Relaxed structures: SrAu3Ag2

One point defect at a time was put into SrAu3Ag2: Sr vacancy; Au vacancy; Ag-on-Au antisite. The perfect cell has 36 atoms. Its lattice was held, and the atoms relaxed.

SrAu3Ag2 (P6/mmm), relaxed in r2SCAN (our DFT code):
{"group": "P6/mmm", "cell": {"a": 5.645, "c": 4.629}, "sites": [["Ag", "2c", "1/3", "2/3", 0], ["Au", "3g", 0, 0.5, 0.5], ["Sr", "1a", 0, 0, 0]]}

SrAu3Ag2 (P6/mmm), relaxed in SOGGA (VASP):
{"group": "P6/mmm", "cell": {"a": 5.558, "c": 4.562}, "sites": [["Ag", "2c", "1/3", "2/3", 0], ["Au", "3g", 0, 0.5, 0.5], ["Sr", "1a", 0, 0, 0]]}

A neutral Sr vacancy in SrAu3Ag2 (P6/mmm), 36-atom cell, relaxed in r2SCAN (our DFT code):
{"group": "P6/mmm", "cell": {"a": 9.777, "c": 9.258}, "sites": [["Ag", "6j", 0, 0.3069, 0], ["Ag", "6k", 0, 0.3368, 0.5], ["Au", "6i", 0, 0.5, 0.2386], ["Au", "12o", 0.1705, 0.341, 0.2549], ["Sr", "1b", 0, 0, 0.5], ["Sr", "2c", "1/3", "2/3", 0], ["Sr", "2d", "1/3", "2/3", 0.5]]}

A neutral Sr vacancy in SrAu3Ag2 (P6/mmm), 36-atom cell, relaxed in PBEsol (our DFT code):
{"group": "P6/mmm", "cell": {"a": 9.669, "c": 9.175}, "sites": [["Ag", "6j", 0, 0.3098, 0], ["Ag", "6k", 0, 0.3375, 0.5], ["Au", "6i", 0, 0.5, 0.2395], ["Au", "12o", 0.1695, 0.339, 0.2545], ["Sr", "1b", 0, 0, 0.5], ["Sr", "2c", "1/3", "2/3", 0], ["Sr", "2d", "1/3", "2/3", 0.5]]}

A neutral Sr vacancy in SrAu3Ag2 (P6/mmm), 36-atom cell, relaxed in SOGGA (VASP):
{"group": "P6/mmm", "cell": {"a": 9.627, "c": 9.124}, "sites": [["Ag", "6j", 0, 0.3101, 0], ["Ag", "6k", 0, 0.3377, 0.5], ["Au", "6i", 0, 0.5, 0.2397], ["Au", "12o", 0.1693, 0.3386, 0.2545], ["Sr", "1b", 0, 0, 0.5], ["Sr", "2c", "1/3", "2/3", 0], ["Sr", "2d", "1/3", "2/3", 0.5]]}

A neutral Au vacancy in SrAu3Ag2 (P6/mmm), 36-atom cell, relaxed in r2SCAN (our DFT code):
{"group": "Cmmm", "cell": {"a": 9.777, "b": 16.934, "c": 9.258}, "sites": [["Ag", "8o", 0.16, 0.5, 0.256], ["Ag", "16r", 0.1673, 0.1654, 0.2506], ["Au", "2b", 0, 0.5, 0], ["Au", "4e", 0.25, 0.25, 0], ["Au", "4f", 0.25, 0.25, 0.5], ["Au", "4i", 0, 0.1638, 0], ["Au", "4j", 0, 0.1721, 0.5], ["Au", "8p", 0.2468, 0.4167, 0], ["Au", "8q", 0.2482, 0.4184, 0.5], ["Sr", "4k", 0, 0, 0.2506], ["Sr", "8n", 0, 0.3317, 0.2497]]}

A neutral Au vacancy in SrAu3Ag2 (P6/mmm), 36-atom cell, relaxed in PBEsol (our DFT code):
{"group": "Cmmm", "cell": {"a": 9.669, "b": 16.747, "c": 9.175}, "sites": [["Ag", "8o", 0.161, 0, 0.2445], ["Ag", "16r", 0.1674, 0.3345, 0.2494], ["Au", "2d", 0, 0, 0.5], ["Au", "4e", 0.25, 0.25, 0], ["Au", "4f", 0.25, 0.25, 0.5], ["Au", "4i", 0, 0.3291, 0], ["Au", "4j", 0, 0.3357, 0.5], ["Au", "8p", 0.2482, 0.0817, 0], ["Au", "8q", 0.2471, 0.0833, 0.5], ["Sr", "4l", 0, 0.5, 0.249], ["Sr", "8n", 0, 0.1682, 0.2509]]}

A neutral Au vacancy in SrAu3Ag2 (P6/mmm), 36-atom cell, relaxed in SOGGA (VASP):
{"group": "Cmmm", "cell": {"a": 9.627, "b": 16.675, "c": 9.124}, "sites": [["Ag", "8o", 0.1617, 0.5, 0.2553], ["Ag", "16r", 0.1674, 0.1656, 0.2506], ["Au", "2b", 0, 0.5, 0], ["Au", "4e", 0.25, 0.25, 0], ["Au", "4f", 0.25, 0.25, 0.5], ["Au", "4i", 0, 0.1645, 0], ["Au", "4j", 0, 0.1705, 0.5], ["Au", "8p", 0.2472, 0.4167, 0], ["Au", "8q", 0.2483, 0.4183, 0.5], ["Sr", "4k", 0, 0, 0.2513], ["Sr", "8n", 0, 0.3318, 0.2488]]}

A neutral Ag-on-Au antisite in SrAu3Ag2 (P6/mmm), 36-atom cell, relaxed in r2SCAN (our DFT code):
{"group": "Cmmm", "cell": {"a": 9.777, "b": 16.934, "c": 9.258}, "sites": [["Ag", "2c", 0, 0.5, 0.5], ["Ag", "8o", 0.1655, 0.5, 0.2505], ["Ag", "16r", 0.167, 0.1661, 0.2504], ["Au", "2b", 0, 0.5, 0], ["Au", "4e", 0.25, 0.25, 0], ["Au", "4f", 0.25, 0.25, 0.5], ["Au", "4i", 0, 0.1666, 0], ["Au", "4j", 0, 0.1677, 0.5], ["Au", "8p", 0.2498, 0.0833, 0], ["Au", "8q", 0.2492, 0.4168, 0.5], ["Sr", "4k", 0, 0, 0.2505], ["Sr", "8n", 0, 0.3321, 0.2464]]}

A neutral Ag-on-Au antisite in SrAu3Ag2 (P6/mmm), 36-atom cell, relaxed in PBEsol (our DFT code):
{"group": "Cmmm", "cell": {"a": 9.669, "b": 16.747, "c": 9.175}, "sites": [["Ag", "2a", 0, 0, 0], ["Ag", "8o", 0.1659, 0, 0.2495], ["Ag", "16r", 0.1669, 0.3338, 0.2498], ["Au", "2d", 0, 0, 0.5], ["Au", "4e", 0.25, 0.25, 0], ["Au", "4f", 0.25, 0.25, 0.5], ["Au", "4i", 0, 0.3322, 0], ["Au", "4j", 0, 0.3337, 0.5], ["Au", "8p", 0.2497, 0.0831, 0], ["Au", "8q", 0.2497, 0.0833, 0.5], ["Sr", "4l", 0, 0.5, 0.2495], ["Sr", "8n", 0, 0.1676, 0.2531]]}

A neutral Ag-on-Au antisite in SrAu3Ag2 (P6/mmm), 36-atom cell, relaxed in SOGGA (VASP):
{"group": "Cmmm", "cell": {"a": 9.627, "b": 16.675, "c": 9.124}, "sites": [["Ag", "2c", 0, 0.5, 0.5], ["Ag", "8o", 0.1661, 0.5, 0.2505], ["Ag", "16r", 0.1669, 0.1663, 0.2502], ["Au", "2b", 0, 0.5, 0], ["Au", "4e", 0.25, 0.25, 0], ["Au", "4f", 0.25, 0.25, 0.5], ["Au", "4i", 0, 0.1664, 0], ["Au", "4j", 0, 0.1679, 0.5], ["Au", "8p", 0.2498, 0.4167, 0], ["Au", "8q", 0.25, 0.4169, 0.5], ["Sr", "4k", 0, 0, 0.2505], ["Sr", "8n", 0, 0.3325, 0.247]]}
